Relaxed structures: HgGa2S2Se2

In HgGa2S2Se2, one Hg atom in 5 was replaced by Al, In or Au. All runs used one cell of 35 atoms, in which the atoms and the lattice relaxed.

HgGa2S2Se2 (C2), relaxed in HSEsol:
{"group": "C2", "cell": {"a": 7.844, "b": 10.466, "c": 5.575, "beta": 133.69}, "sites": [["Ga", "2a", 0, 0.4971, 0], ["Ga", "2b", 0, 0.2551, 0.5], ["Hg", "2a", 0, 0.9988, 0], ["S", "4c", 0.2246, 0.3645, 0.9889], ["Se", "4c", 0.219, 0.6405, 0.4649]]}

HgGa2S2Se2 (C2), relaxed in HSE06:
{"group": "C2", "cell": {"a": 7.97, "b": 10.591, "c": 5.664, "beta": 133.69}, "sites": [["Ga", "2a", 0, 0.4964, 0], ["Ga", "2b", 0, 0.2553, 0.5], ["Hg", "2a", 0, 0.9997, 0], ["S", "4c", 0.2206, 0.3659, 0.9817], ["Se", "4c", 0.2221, 0.6389, 0.4633]]}

Al substituting for Hg in HgGa2S2Se2 (C2), 1 in 5, relaxed in r2SCAN:
{"group": "C2", "cell": {"a": 17.978, "b": 10.569, "c": 12.533, "beta": 134.02}, "sites": [["Al", "2b", 0, 0.5945, 0.5], ["Ga", "2a", 0, 0.3558, 0], ["Ga", "2b", 0, 0.0968, 0.5], ["Ga", "4c", 0.0937, 0.856, 0.7945], ["Ga", "4c", 0.1009, 0.6043, 0.3034], ["Ga", "4c", 0.2001, 0.3547, 0.6062], ["Ga", "4c", 0.2021, 0.09, 0.0995], ["Hg", "4c", 0.0955, 0.1019, 0.2935], ["Hg", "4c", 0.198, 0.5968, 0.1033], ["S", "4c", 0.0454, 0.965, 0.4078], ["S", "4c", 0.0581, 0.4808, 0.4129], ["S", "4c", 0.1395, 0.4626, 0.2093], ["S", "4c", 0.1579, 0.9642, 0.1952], ["S", "4c", 0.2394, 0.9597, 0.9952], ["Se", "4c", 0.0349, 0.7421, 0.8901], ["Se", "4c", 0.0708, 0.2425, 0.9199], ["Se", "4c", 0.1354, 0.2396, 0.6921], ["Se", "4c", 0.1479, 0.7231, 0.6979], ["Se", "4c", 0.2414, 0.7458, 0.4932]]}

Al substituting for Hg in HgGa2S2Se2 (C2), 1 in 5, relaxed in PBEsol:
{"group": "C2", "cell": {"a": 17.724, "b": 10.534, "c": 12.352, "beta": 133.92}, "sites": [["Al", "2b", 0, 0.5944, 0.5], ["Ga", "2a", 0, 0.3555, 0], ["Ga", "2b", 0, 0.0976, 0.5], ["Ga", "4c", 0.094, 0.8554, 0.7949], ["Ga", "4c", 0.1013, 0.605, 0.303], ["Ga", "4c", 0.2003, 0.3548, 0.6059], ["Ga", "4c", 0.2014, 0.0905, 0.0985], ["Hg", "4c", 0.0963, 0.101, 0.2948], ["Hg", "4c", 0.1986, 0.5965, 0.1034], ["S", "4c", 0.0485, 0.9631, 0.4108], ["S", "4c", 0.0553, 0.478, 0.4081], ["S", "4c", 0.1432, 0.4612, 0.2119], ["S", "4c", 0.1541, 0.9622, 0.1915], ["S", "4c", 0.243, 0.9575, 0.9987], ["Se", "4c", 0.0354, 0.7438, 0.895], ["Se", "4c", 0.0699, 0.2439, 0.9144], ["Se", "4c", 0.1355, 0.2419, 0.696], ["Se", "4c", 0.1496, 0.7257, 0.6956], ["Se", "4c", 0.241, 0.7482, 0.4973]]}

In substituting for Hg in HgGa2S2Se2 (C2), 1 in 5, relaxed in r2SCAN:
{"group": "C2", "cell": {"a": 18.234, "b": 10.44, "c": 12.704, "beta": 134.05}, "sites": [["Ga", "2a", 0, 0.6444, 0], ["Ga", "2b", 0, 0.9029, 0.5], ["Ga", "4c", 0.0984, 0.1432, 0.3965], ["Ga", "4c", 0.1004, 0.4014, 0.9032], ["Ga", "4c", 0.1977, 0.9049, 0.2977], ["Ga", "4c", 0.202, 0.6463, 0.8012], ["Hg", "4c", 0.0995, 0.8992, 0.8988], ["Hg", "4c", 0.2006, 0.4028, 0.301], ["In", "2b", 0, 0.406, 0.5], ["S", "4c", 0.0406, 0.0349, 0.6788], ["S", "4c", 0.0617, 0.5338, 0.7234], ["S", "4c", 0.1406, 0.5358, 0.0793], ["S", "4c", 0.159, 0.0347, 0.1195], ["S", "4c", 0.2392, 0.0359, 0.4774], ["Se", "4c", 0.0372, 0.2594, 0.1843], ["Se", "4c", 0.0638, 0.7585, 0.2153], ["Se", "4c", 0.1365, 0.7591, 0.5849], ["Se", "4c", 0.162, 0.2621, 0.6112], ["Se", "4c", 0.2364, 0.2589, 0.985]]}

In substituting for Hg in HgGa2S2Se2 (C2), 1 in 5, relaxed in PBEsol:
{"group": "C2", "cell": {"a": 17.974, "b": 10.426, "c": 12.495, "beta": 133.97}, "sites": [["Ga", "2a", 0, 0.3553, 0], ["Ga", "2b", 0, 0.0977, 0.5], ["Ga", "4c", 0.0984, 0.8567, 0.8006], ["Ga", "4c", 0.1005, 0.5997, 0.2977], ["Ga", "4c", 0.1974, 0.0955, 0.0972], ["Ga", "4c", 0.202, 0.3534, 0.6031], ["Hg", "4c", 0.0997, 0.0998, 0.3004], ["Hg", "4c", 0.2006, 0.597, 0.1004], ["In", "2b", 0, 0.5959, 0.5], ["S", "4c", 0.0439, 0.9628, 0.4057], ["S", "4c", 0.0583, 0.4642, 0.3967], ["S", "4c", 0.1439, 0.462, 0.2053], ["S", "4c", 0.1554, 0.963, 0.195], ["S", "4c", 0.2429, 0.9619, 0.0046], ["Se", "4c", 0.0371, 0.7425, 0.8946], ["Se", "4c", 0.0637, 0.2433, 0.9077], ["Se", "4c", 0.1363, 0.2426, 0.6924], ["Se", "4c", 0.163, 0.7404, 0.7096], ["Se", "4c", 0.2364, 0.7432, 0.4922]]}

Au substituting for Hg in HgGa2S2Se2 (C2), 1 in 5, spin-polarized, relaxed in r2SCAN:
{"group": "C2", "cell": {"a": 18.064, "b": 10.415, "c": 12.58, "beta": 133.9}, "sites": [["Au", "2b", 0, 0.4327, 0.5], ["Ga", "2a", 0, 0.6433, 0], ["Ga", "2b", 0, 0.9015, 0.5], ["Ga", "4c", 0.0974, 0.1497, 0.4006], ["Ga", "4c", 0.1024, 0.3968, 0.9071], ["Ga", "4c", 0.1985, 0.9041, 0.301], ["Ga", "4c", 0.1997, 0.6396, 0.7994], ["Hg", "4c", 0.0992, 0.9017, 0.8983], ["Hg", "4c", 0.2011, 0.3989, 0.3027], ["S", "4c", 0.0427, 0.0359, 0.6796], ["S", "4c", 0.0613, 0.5237, 0.7238], ["S", "4c", 0.1425, 0.5347, 0.0823], ["S", "4c", 0.1574, 0.0343, 0.1193], ["S", "4c", 0.2378, 0.0378, 0.4795], ["Se", "4c", 0.0368, 0.2565, 0.1818], ["Se", "4c", 0.0629, 0.757, 0.2167], ["Se", "4c", 0.1359, 0.7557, 0.5833], ["Se", "4c", 0.1565, 0.2769, 0.6075], ["Se", "4c", 0.2387, 0.2556, 0.9865]]}

Au substituting for Hg in HgGa2S2Se2 (C2), 1 in 5, spin-polarized, relaxed in PBEsol:
{"group": "C2", "cell": {"a": 17.81, "b": 10.375, "c": 12.392, "beta": 133.86}, "sites": [["Au", "2b", 0, 0.4309, 0.5], ["Ga", "2a", 0, 0.6435, 0], ["Ga", "2b", 0, 0.9005, 0.5], ["Ga", "4c", 0.0973, 0.15, 0.4006], ["Ga", "4c", 0.1027, 0.3967, 0.9076], ["Ga", "4c", 0.1983, 0.9036, 0.3008], ["Ga", "4c", 0.1994, 0.6398, 0.7997], ["Hg", "4c", 0.0993, 0.9023, 0.8982], ["Hg", "4c", 0.2014, 0.3993, 0.3027], ["S", "4c", 0.0462, 0.0377, 0.6827], ["S", "4c", 0.0576, 0.5263, 0.7211], ["S", "4c", 0.1463, 0.5371, 0.0863], ["S", "4c", 0.1541, 0.0363, 0.1158], ["S", "4c", 0.2411, 0.0397, 0.4827], ["Se", "4c", 0.0366, 0.2545, 0.1776], ["Se", "4c", 0.0631, 0.7545, 0.2213], ["Se", "4c", 0.1357, 0.7531, 0.579], ["Se", "4c", 0.1563, 0.2754, 0.6116], ["Se", "4c", 0.2382, 0.2537, 0.9813]]}

Au substituting for Hg in HgGa2S2Se2 (C2), 1 in 5, spin-polarized, relaxed in HSEsol:
{"group": "C2", "cell": {"a": 17.849, "b": 10.327, "c": 12.419, "beta": 133.95}, "sites": [["Au", "2b", 0, 0.4279, 0.5], ["Ga", "2a", 0, 0.6436, 0], ["Ga", "2b", 0, 0.901, 0.5], ["Ga", "4c", 0.0972, 0.1503, 0.4006], ["Ga", "4c", 0.1028, 0.3959, 0.908], ["Ga", "4c", 0.1975, 0.9049, 0.3003], ["Ga", "4c", 0.1991, 0.6392, 0.7988], ["Hg", "4c", 0.0996, 0.9028, 0.8984], ["Hg", "4c", 0.2012, 0.3991, 0.3028], ["S", "4c", 0.0441, 0.0366, 0.6812], ["S", "4c", 0.0599, 0.523, 0.7225], ["S", "4c", 0.1439, 0.535, 0.0845], ["S", "4c", 0.1559, 0.0354, 0.1171], ["S", "4c", 0.239, 0.0386, 0.4816], ["Se", "4c", 0.0372, 0.2559, 0.1805], ["Se", "4c", 0.0622, 0.7572, 0.2176], ["Se", "4c", 0.136, 0.7551, 0.5817], ["Se", "4c", 0.1572, 0.2772, 0.6097], ["Se", "4c", 0.2395, 0.255, 0.9859]]}

Au substituting for Hg in HgGa2S2Se2 (C2), 1 in 5, spin-polarized, relaxed in HSE06:
{"group": "C2", "cell": {"a": 18.125, "b": 10.466, "c": 12.609, "beta": 133.96}, "sites": [["Au", "2b", 0, 0.4281, 0.5], ["Ga", "2a", 0, 0.6434, 0], ["Ga", "2b", 0, 0.9019, 0.5], ["Ga", "4c", 0.0975, 0.1499, 0.4006], ["Ga", "4c", 0.1023, 0.3965, 0.9071], ["Ga", "4c", 0.1979, 0.9053, 0.3006], ["Ga", "4c", 0.1995, 0.6393, 0.7988], ["Hg", "4c", 0.0996, 0.9015, 0.8985], ["Hg", "4c", 0.2012, 0.3989, 0.3025], ["S", "4c", 0.0417, 0.0351, 0.6795], ["S", "4c", 0.0622, 0.5217, 0.7237], ["S", "4c", 0.1415, 0.5334, 0.0821], ["S", "4c", 0.158, 0.0338, 0.1189], ["S", "4c", 0.2372, 0.037, 0.48], ["Se", "4c", 0.0375, 0.2576, 0.1832], ["Se", "4c", 0.0621, 0.7589, 0.215], ["Se", "4c", 0.1364, 0.7572, 0.5845], ["Se", "4c", 0.1568, 0.2784, 0.6068], ["Se", "4c", 0.2396, 0.2565, 0.9886]]}
